CuSn4 (Ccce)

The starting structure is that of AuSn4 (Aea2), with Au replaced by Cu.

We optimised the atoms and lattice with plane-wave PBEsol, keeping the symmetry. For comparison we relaxed it with r2SCAN+D3(BJ).

Computing times, on virtual CPUs of a shared Intel Xeon (Granite Rapids) server
Method | k-points | One run
PBEsol | 5×6×6 | 2 min on 1 CPU
r2SCAN+D3(BJ) | 5×6×6 | 4 min on 1 CPU
One run is the wall time to compute the 10-atom cell from scratch, at fixed geometry with those k-points, plus any analysis of its bands, orbitals and charges, which differs between methods.

The density of states is a broadened average over interpolated bands, and can be 20% or more from the value at the Fermi level itself. A review of the runs doubts the volume per atom from PBEsol, as the k-mesh, or the interpolation on it, may be too coarse.

Property | PBEsol | r2SCAN+D3(BJ)
Formation energy (eV/atom) | −0.026 | 0.106
Volume per atom (Å³) | 23.34 | 23.43
Bulk modulus (GPa) | 62 | n/a
Density of states at E_F (states/eV per atom) | 0.43 | 0.38
Shear modulus (GPa) | 18 | n/a
Debye temperature from elasticity (K) | 178 | n/a
Highest phonon at Γ (cm⁻¹) | 159 | n/a

It has no band gap in PBEsol, and the states at the Fermi level are mainly Sn p.

At 0 K, PBEsol finds no imaginary vibration at the zone centre. The machine-learned potential PET-MAD-S 1.6 relaxes the crystal into a higher symmetry, or very nearly so.

The crystal is orthorhombic, Ccce (No. 68, origin choice 1), with a = 6.290 Å, b = 11.818 Å, c = 6.280 Å. Its sites are Cu 4a (0, 0, 0); Sn 16i (0.325, 0.1272, 0.177).